Relaxed structures: Mn3FeSi4

In Mn3FeSi4, every Mn atom was replaced by V, Co or Ni. Each began in the structure of Mn3FeSi4, and the atoms and the lattice relaxed within its symmetry.

V3FeSi4 (R3), held on the lattice of Mn3FeSi4, relaxed in PBEsol (VASP):
{"group": "R3", "cell": {"a": 6.306, "c": 7.691}, "sites": [["Fe", "3a", 0, 0, 0.6402], ["Si", "3a", 0, 0, 0.3593], ["Si", "9b", 0.1119, 0.4006, 0.5458], ["V", "9b", 0.0237, 0.7738, 0.121]]}
